Computed properties of Y2ScAlN4 (P2/m)

The starting structure is that of ScN (Fm-3m), with 1/2 of the Sc replaced by Y and 1/4 of the Sc replaced by Al in one ordered arrangement.

How was it computed?
PBEsol: plane-wave DFT (VASP), gave the structure
PET-OMAD-S: machine-learned potential, relaxed for itself
r2SCAN: meta-GGA DFT (VASP), relaxed for itself

Computing times, on virtual CPUs of a shared server
Method | k-points | One run
PBEsol (VASP) | 5×7×5 | 1.8 min on 1 CPU
r2SCAN (VASP) | 5×7×5 | 2.2 min on 2 CPUs
PET-OMAD-S | n/a | under 1 s on 1 CPU
One run is the wall time to compute the 8-atom cell from scratch, at fixed geometry with those k-points, plus any analysis of its bands, orbitals and charges, which differs between methods.

Where are the atoms?
data_Y2ScAlN4
_symmetry_space_group_name_H-M 'P2/m'
_symmetry_Int_Tables_number 10
_cell_length_a 5.619
_cell_length_b 3.241
_cell_length_c 5.659
_cell_angle_alpha 90
_cell_angle_beta 110.3
_cell_angle_gamma 90
loop_
_atom_site_label
_atom_site_fract_x
_atom_site_fract_y
_atom_site_fract_z
N1 0.2339 0 0.7448
N2 0.2228 0.5 0.2328
Al1 0 0 0
Sc1 0 0.5 0.5
Y1 0.5 0.5 0
Y2 0.5 0 0.5

Y has 6 N at 2.33 to 2.39 Å; Sc has 6 N at 2.24 to 2.27 Å; Al has 6 N at 2.19 to 2.26 Å.

What is known of its stability?
At 0 K, PBEsol finds no imaginary vibration at the zone centre, though r2SCAN finds it unstable, with imaginary vibration at the zone centre (down to 61i cm⁻¹).

What does the calculation predict?
Property | Method and value
Band gap (eV) | PBEsol gives 0.15, r2SCAN gives 0.68
Formation energy (eV/atom) | PBEsol gives −1.633, PET-OMAD-S gives −1.635
Volume per atom (Å³) | PBEsol gives 12.08, PET-OMAD-S gives 12.05, r2SCAN gives 12.30
Bulk modulus (GPa) | PBEsol gives 189, PET-OMAD-S gives 179
Shear modulus (GPa) | PBEsol gives 118, PET-OMAD-S gives 109
Debye temperature from elasticity (K) | PBEsol gives 681, PET-OMAD-S gives 656

The PBEsol gap is so narrow that the bands may be crossed or inverted.